Relaxed structures: TaMo3S8

Biaxial strain was applied to TaMo3S8 in the (010) plane. Positive strain is tensile. Indices refer to the conventional cell of the ordered crystal (Imm2). On the hexagonal axes of the simpler crystal in which Mo and Ta aren't told apart, (010) is of the type {0001}. The atoms and the rest of the lattice relaxed, so that the only stress is the imposed one.

TaMo3S8 (Imm2), -0.75% biaxial strain in the (010) plane, relaxed in r2SCAN+D3(BJ) (VASP):
{"group": "Imm2", "cell": {"a": 3.19, "b": 24.452, "c": 5.528}, "sites": [["Mo", "2b", 0, 0.5, 0.6651], ["Mo", "4d", 0, 0.25, 0.3335], ["S", "4d", 0, 0.0635, 0.3294], ["S", "4d", 0, 0.1868, 0.6669], ["S", "4d", 0, 0.3132, 0.6666], ["S", "4d", 0, 0.4355, 0.3363], ["Ta", "2a", 0, 0, 0.6695]]}

TaMo3S8 (Imm2), -0.75% biaxial strain in the (010) plane, relaxed in rev-vdW-DF2 (VASP):
{"group": "Imm2", "cell": {"a": 3.187, "b": 24.434, "c": 5.521}, "sites": [["Mo", "2b", 0, 0.5, 0.6658], ["Mo", "4d", 0, 0.25, 0.3335], ["S", "4d", 0, 0.0644, 0.3291], ["S", "4d", 0, 0.1862, 0.667], ["S", "4d", 0, 0.3139, 0.6667], ["S", "4d", 0, 0.4348, 0.3366], ["Ta", "2a", 0, 0, 0.6682]]}

TaMo3S8 (Imm2), -1.5% biaxial strain in the (010) plane, relaxed in r2SCAN+D3(BJ) (VASP):
{"group": "Imm2", "cell": {"a": 3.165, "b": 24.514, "c": 5.486}, "sites": [["Mo", "2b", 0, 0.5, 0.3347], ["Mo", "4d", 0, 0.25, 0.6665], ["S", "4d", 0, 0.0637, 0.6706], ["S", "4d", 0, 0.1867, 0.333], ["S", "4d", 0, 0.3133, 0.3333], ["S", "4d", 0, 0.4353, 0.6638], ["Ta", "2a", 0, 0, 0.331]]}

TaMo3S8 (Imm2), -1.5% biaxial strain in the (010) plane, relaxed in rev-vdW-DF2 (VASP):
{"group": "Imm2", "cell": {"a": 3.163, "b": 24.505, "c": 5.48}, "sites": [["Mo", "2b", 0, 0.5, 0.3341], ["Mo", "4d", 0, 0.25, 0.6663], ["S", "4d", 0, 0.0646, 0.6711], ["S", "4d", 0, 0.186, 0.3328], ["S", "4d", 0, 0.314, 0.3332], ["S", "4d", 0, 0.4346, 0.6635], ["Ta", "2a", 0, 0, 0.3323]]}

TaMo3S8 (Imm2), -2.25% biaxial strain in the (010) plane, relaxed in r2SCAN+D3(BJ) (VASP):
{"group": "Imm2", "cell": {"a": 3.141, "b": 24.576, "c": 5.444}, "sites": [["Mo", "2b", 0, 0.5, 0.6656], ["Mo", "4d", 0, 0.25, 0.3335], ["S", "4d", 0, 0.064, 0.3294], ["S", "4d", 0, 0.1865, 0.667], ["S", "4d", 0, 0.3135, 0.6666], ["S", "4d", 0, 0.4351, 0.3363], ["Ta", "2a", 0, 0, 0.6688]]}

TaMo3S8 (Imm2), -2.25% biaxial strain in the (010) plane, relaxed in rev-vdW-DF2 (VASP):
{"group": "Imm2", "cell": {"a": 3.139, "b": 24.578, "c": 5.438}, "sites": [["Mo", "2b", 0, 0.5, 0.3336], ["Mo", "4d", 0, 0.25, 0.6666], ["S", "4d", 0, 0.0648, 0.6707], ["S", "4d", 0, 0.1858, 0.3331], ["S", "4d", 0, 0.3142, 0.3335], ["S", "4d", 0, 0.4344, 0.6632], ["Ta", "2a", 0, 0, 0.3321]]}

TaMo3S8 (Imm2), -2.25% biaxial strain in the (010) plane, other dimensions held, relaxed in r2SCAN+D3(BJ) (VASP):
{"group": "Imm2", "cell": {"a": 3.141, "b": 24.393, "c": 5.444}, "sites": [["Mo", "2b", 0, 0.5, 0.6655], ["Mo", "4d", 0, 0.25, 0.3336], ["S", "4d", 0, 0.0644, 0.3293], ["S", "4d", 0, 0.1861, 0.6671], ["S", "4d", 0, 0.3139, 0.6668], ["S", "4d", 0, 0.4347, 0.3362], ["Ta", "2a", 0, 0, 0.6686]]}

TaMo3S8 (Imm2), -2.25% biaxial strain in the (010) plane, other dimensions held, relaxed in rev-vdW-DF2 (VASP):
{"group": "Imm2", "cell": {"a": 3.139, "b": 24.37, "c": 5.438}, "sites": [["Mo", "2b", 0, 0.5, 0.3337], ["Mo", "4d", 0, 0.25, 0.6665], ["S", "4d", 0, 0.0653, 0.6709], ["S", "4d", 0, 0.1854, 0.3329], ["S", "4d", 0, 0.3146, 0.3333], ["S", "4d", 0, 0.4339, 0.6634], ["Ta", "2a", 0, 0, 0.3324]]}
